Relaxed structures: Bi4AsTe4I

Films of Bi4AsTe4I with (010) faces were cut to different thicknesses. Each has the bulk's composition, and bare surfaces. Indices refer to the conventional cell of the ordered crystal (C2/m). On the hexagonal axes of the simpler crystal in which As and I aren't told apart, (010) is of the type {11-20}. The in-plane lattice was held at the bulk's, and all atoms relaxed.

The (010) surface of Bi4AsTe4I (C2/m), 4.3 Å film, relaxed in PBE (VASP):
20
Lattice="7.7156 0.0435 0 -2.0538 21.1392 0 0 0 15.1637" pbc="T T F"
I 3.858 0.022 3.404
Bi 1.323 2.062 5.132
Bi 4.339 19.121 5.132
Bi 5.394 1.747 5.869
Bi 0.267 19.436 5.869
Te 7.065 4.079 6.071
Te -1.403 17.104 6.071
As 0 0 6.58
Te 3.021 2.468 7.437
Te 2.641 18.714 7.437
Te 3.668 8.145 7.727
Te 1.994 13.038 7.727
As -1.027 10.57 8.584
Te -0.376 6.534 9.093
Te 6.038 14.648 9.093
Bi 1.294 8.866 9.295
Bi 4.368 12.316 9.295
Bi 5.366 8.551 10.032
Bi 0.296 12.632 10.032
I 2.831 10.591 11.76

The (010) surface of Bi4AsTe4I (C2/m), 6.5 Å film, relaxed in PBE (VASP):
30
Lattice="7.7156 0.0435 0 -2.0538 21.1392 0 0 0 17.3274" pbc="T T F"
Te 3.261 7.268 6.254
Te 2.401 13.914 6.254
I 3.858 0.022 6.361
Bi 0.546 8.137 6.414
Bi 5.116 13.046 6.414
Te 6.514 3.776 6.494
Te -0.852 17.407 6.494
Bi 1.249 2.195 7.027
Bi 4.413 18.988 7.027
As -1.027 10.57 7.443
As 0 0 8.664
Bi 5.314 2.12 8.664
Te 2.862 4.122 8.664
Te -0.357 6.391 8.664
Bi 4.858 8.334 8.664
I 2.831 10.591 8.664
Bi 0.804 12.849 8.664
Te 6.019 14.792 8.664
Te 2.8 17.061 8.664
Bi 0.348 19.062 8.664
As -1.027 10.57 9.885
Bi 1.249 2.195 10.301
Bi 4.413 18.988 10.301
Te 6.514 3.776 10.833
Te -0.852 17.407 10.833
Bi 0.546 8.137 10.914
Bi 5.116 13.046 10.914
I 3.858 0.022 10.966
Te 3.261 7.268 11.073
Te 2.401 13.914 11.073

The (010) surface of Bi4AsTe4I (C2/m), 8.7 Å film, relaxed in PBE (VASP):
40
Lattice="7.7156 0.0435 0 -2.0538 21.1392 0 0 0 19.4911" pbc="T T F"
I 3.858 0.022 5.762
Te 6.512 3.877 6.128
Te -0.85 17.306 6.128
Te 3.677 8.142 6.277
Te 1.985 13.041 6.277
Bi 1.027 1.918 6.367
Bi 0.848 8.192 6.427
Bi 4.814 12.991 6.427
Bi 4.635 19.264 6.367
As -1.027 10.57 6.96
Bi 5.217 2.082 8.007
Bi 0.445 19.101 8.007
Te 2.546 3.638 8.129
Te 3.115 17.545 8.129
As 0 0 8.253
Bi 5.416 8.857 8.797
Bi 0.246 12.325 8.797
Te 0.207 7.004 9.006
Te 5.454 14.179 9.006
I 2.831 10.591 9.292
I 3.858 0.022 10.199
Te 6.481 3.61 10.486
Te -0.819 17.573 10.486
Bi 1.273 1.756 10.694
Bi 4.389 19.427 10.694
As -1.027 10.57 11.238
Te 4.142 6.976 11.363
Te 1.52 14.207 11.363
Bi 1.472 8.531 11.485
Bi 4.19 12.652 11.485
As 0 0 12.532
Bi 5.841 2.421 13.064
Bi 5.662 8.695 13.124
Bi 0 12.488 13.124
Bi -0.179 18.761 13.064
Te 3.012 2.471 13.214
Te 2.65 18.711 13.214
Te 0.177 6.736 13.364
Te 5.485 14.447 13.364
I 2.831 10.591 13.729
